SnMoS2Se2 (P2/m)

The starting structure is that of SnS2 (P-3m1), with half of the Sn replaced by Mo and half of the S replaced by Se in one ordered arrangement.

rev-vdW-DF2: plane-wave DFT (VASP), gave the structure

Computing times, on virtual CPUs of a shared server
Method | k-points | One run
rev-vdW-DF2 (VASP) | 6×10×5 | 2 min on 2 CPUs
MS2 (VASP) | 6×10×5 | 4.5 min on 2 CPUs
One run is the wall time to compute the 6-atom cell from scratch, at fixed geometry with those k-points, plus any analysis of its bands, orbitals and charges, which differs between methods.

A machine-learned potential finds that this structure, once disturbed, distorts and gains at least 48 meV per atom. The density of states is a broadened average over interpolated bands, and can be 20% or more from the value at the Fermi level itself. The formation energy's elemental references include the S8 molecule.

Property | rev-vdW-DF2
Formation energy (eV/atom) | −0.432
Volume per atom (Å³) | 22.07
Density of states at E_F (states/eV per atom) | 0.57

It has no band gap in rev-vdW-DF2, and the states at the Fermi level are mainly Mo d and Se p.

The crystal is monoclinic (P2/m). Its primitive cell in POSCAR format:
SnMoS2Se2
1.0
5.6616 0 -0.1623
0 3.4658 0
-0.1373 0 6.7529
S Se Mo Sn
2 2 1 1
Direct
0.761 0 0.6499
0.239 0 0.3501
0.2854 0.5 0.7984
0.7146 0.5 0.2016
0 0.5 0.5
0 0 0